Relaxed structures: Sn3GeO8

One point defect at a time was put into Sn3GeO8: O vacancy (site 1 of 3); Sn vacancy (site 1 of 2); Ge-on-Sn antisite (site 1 of 2). The perfect cell has 48 atoms. Its lattice was held, and the atoms relaxed.

A neutral O vacancy (site 1 of 3) in Sn3GeO8 (Cmmm), 48-atom cell, relaxed in PBEsol:
{"group": "Fmm2", "cell": {"a": 12.537, "b": 13.273, "c": 13.22}, "sites": [["Ge", "8b", 0.25, 0.25, 0.499], ["Ge", "8d", 0.2484, 0, 0.2493], ["O", "4a", 0, 0, 0.0935], ["O", "4a", 0, 0, 0.4061], ["O", "4a", 0, 0, 0.6029], ["O", "8b", 0.25, 0.25, 0.145], ["O", "8b", 0.25, 0.25, 0.3535], ["O", "8c", 0, 0.2483, 0.8459], ["O", "8c", 0, 0.2498, 0.6534], ["O", "8d", 0.2467, 0, 0.103], ["O", "8d", 0.2476, 0, 0.3956], ["O", "16e", 0.132, 0.0941, 0.2496], ["O", "16e", 0.1321, 0.1565, 0.998], ["O", "16e", 0.1333, 0.156, 0.5002], ["O", "16e", 0.1347, 0.0939, 0.7513], ["Sn", "4a", 0, 0, 0.2508], ["Sn", "4a", 0, 0, 0.7615], ["Sn", "8c", 0, 0.2484, 0.4998], ["Sn", "8d", 0.1267, 0, 0.995], ["Sn", "8d", 0.1276, 0, 0.5042], ["Sn", "16e", 0.1283, 0.25, 0.7494]]}

A neutral Sn vacancy (site 1 of 2) in Sn3GeO8 (Cmmm), 48-atom cell, spin-polarized, relaxed in PBEsol:
{"group": "Fmmm", "cell": {"a": 12.537, "b": 13.22, "c": 13.273}, "sites": [["Ge", "8f", 0.25, 0.25, 0.25], ["Ge", "8g", 0.2451, 0, 0], ["O", "8h", 0, 0.1477, 0.5], ["O", "8h", 0, 0.1546, 0], ["O", "16k", 0.25, 0.104, 0.25], ["O", "16m", 0, 0.0966, 0.2505], ["O", "16n", 0.1301, 0, 0.0951], ["O", "16n", 0.1471, 0, 0.4053], ["O", "16o", 0.2453, 0.1469, 0], ["O", "32p", 0.1338, 0.249, 0.3432], ["Sn", "4a", 0, 0, 0], ["Sn", "8c", 0, 0.25, 0.25], ["Sn", "16n", 0.127, 0, 0.2515], ["Sn", "16o", 0.1256, 0.2431, 0.5]]}

A neutral Ge-on-Sn antisite (site 1 of 2) in Sn3GeO8 (Cmmm), 48-atom cell, relaxed in PBEsol:
{"group": "Fmmm", "cell": {"a": 12.537, "b": 13.22, "c": 13.273}, "sites": [["Ge", "4b", 0, 0, 0.5], ["Ge", "8f", 0.25, 0.25, 0.25], ["Ge", "8g", 0.2472, 0, 0.5], ["O", "8h", 0, 0.1449, 0.5], ["O", "8h", 0, 0.1569, 0], ["O", "16k", 0.25, 0.1034, 0.25], ["O", "16m", 0, 0.0967, 0.2464], ["O", "16n", 0.1239, 0, 0.4092], ["O", "16n", 0.1342, 0, 0.0939], ["O", "16o", 0.2489, 0.1457, 0], ["O", "32p", 0.1332, 0.2485, 0.3438], ["Sn", "4a", 0, 0, 0], ["Sn", "8c", 0, 0.25, 0.25], ["Sn", "16n", 0.1274, 0, 0.2513], ["Sn", "16o", 0.1276, 0.246, 0.5]]}
